Tetragonal Ta2RhCu from first principles

Ta2RhCu was built from Ta2RuCu (I4/mmm; itself made from TaRu by substitution) by replacing Ru by Rh.

How was it computed?
The geometry is from PBEsol (420 eV cutoff) under symmetry constraints. Values from the machine-learned potential SevenNet-0 follow a separate relaxation.

Computing times, on virtual CPUs of a shared Intel Xeon (Granite Rapids) server
Method | k-points | One run
PBEsol | 14×14×14 | 96 s on 1 CPU
SevenNet-0 | n/a | under 1 s on 1 CPU
One run is the wall time to compute the 4-atom cell from scratch, at fixed geometry with those k-points, plus any analysis of its bands, orbitals and charges, which differs between methods.

The plasma energy is the unscreened one, from the bands' slopes on the Fermi surface, which was sampled on a fine grid of its own, and not on the k-mesh. It is not the plasmon's energy, which is shifted by transitions between bands. Among metals that have been measured, Drude fits to optical data mostly come within 10% of such values for simple and noble metals. They are up to about 40% lower for transition metals and their compounds, and lower still for strongly correlated ones. The mean over directions is a root mean square. Spin-orbit coupling can matter with Ta: in tests on metals with 5d elements, it lowered the plasma energy by 5% typically and 17% at most. The resistivity is only the part that phonons cause in a perfect, ordered crystal, by the Boltzmann equation with harmonic phonons and no thermal expansion. In tests, half of 39 compounds measured 1.2 to 2 times PBEsol's, in part from their defects. A third measured more, carbides often several times as much, and a few somewhat less. Spin-orbit coupling is left out, and can matter with Ta: in tests with Ta, W, Re, Ir and Pt, leaving it out put the resistivity 4 to 36% low. The mean over directions is the inverse of the mean conductivity, and is near a polycrystal's value.

Where are the atoms?
The crystal is tetragonal (I4/mmm). Its primitive cell in extended XYZ format, in Å:
4
Lattice="-1.9471 1.9471 3.9403 1.9471 -1.9471 3.9403 1.9471 1.9471 -3.9403" pbc="T T T"
Cu 0 0 3.94
Rh 0 0 0
Ta 0 1.947 1.97
Ta 1.947 0 1.97

What does the calculation predict?
Method | Formation energy (eV/atom) | Volume per atom (Å³) | Resistivity from phonons at 300 K (mean over directions), in μΩ cm | Drude plasma energy (mean over directions), in eV
PBEsol | −0.159 | 14.94 | 21.1 | 6.10
SevenNet-0 | −0.107 | 15.57 | n/a | n/a

It has no band gap in PBEsol, and the states at the Fermi level are mainly Ta d and Rh d.

What is known of its stability?
At 0 K, PBEsol finds no imaginary vibration in a supercell of 108 atoms, though SevenNet-0 finds it unstable against strain.